Crystal record: GeSb2Se4 (R3m)

GeSb2Se4 was derived from GeSb2Te4 (I-4m2) by replacing Te by Se, then relaxing it anew from a structure of space group R3m.

Method
The geometry is from rev-vdW-DF2 (VASP, 500 eV cutoff) under symmetry constraints.

Computing times, on virtual CPUs of a shared server
Method | k-points | One run
rev-vdW-DF2 (VASP) | 11×11×11 | 2.5 min on 6 CPUs
One run is the wall time to compute the 7-atom cell from scratch, at fixed geometry with those k-points, plus any analysis of its bands, orbitals and charges, which differs between methods.

Structure
The crystal is trigonal (R3m). Its primitive cell in JSON:
{"lattice_angstrom": [[2.0106, 3.4824, 0.0], [-2.0106, 3.4824, 0.0], [0.0, -2.3216, 13.0]], "species": ["Ge", "Sb", "Sb", "Se", "Se", "Se", "Se"], "fractional": [[0.5681, 0.5681, 0.7042], [0.4286, 0.4286, 0.2859], [0.9979, 0.9979, 0.9936], [0.8682, 0.8682, 0.6046], [0.1356, 0.1356, 0.4067], [0.7119, 0.7119, 0.1358], [0.2897, 0.2897, 0.8691]]}

Ge has 6 Se at 2.66 to 3.16 Å; Sb has 6 Se at 2.80 to 3.03 Å.

Properties
Method | Band gap (eV) | Formation energy (eV/atom) | Volume per atom (Å³)
rev-vdW-DF2 | 0.23 | −0.251 | 26.01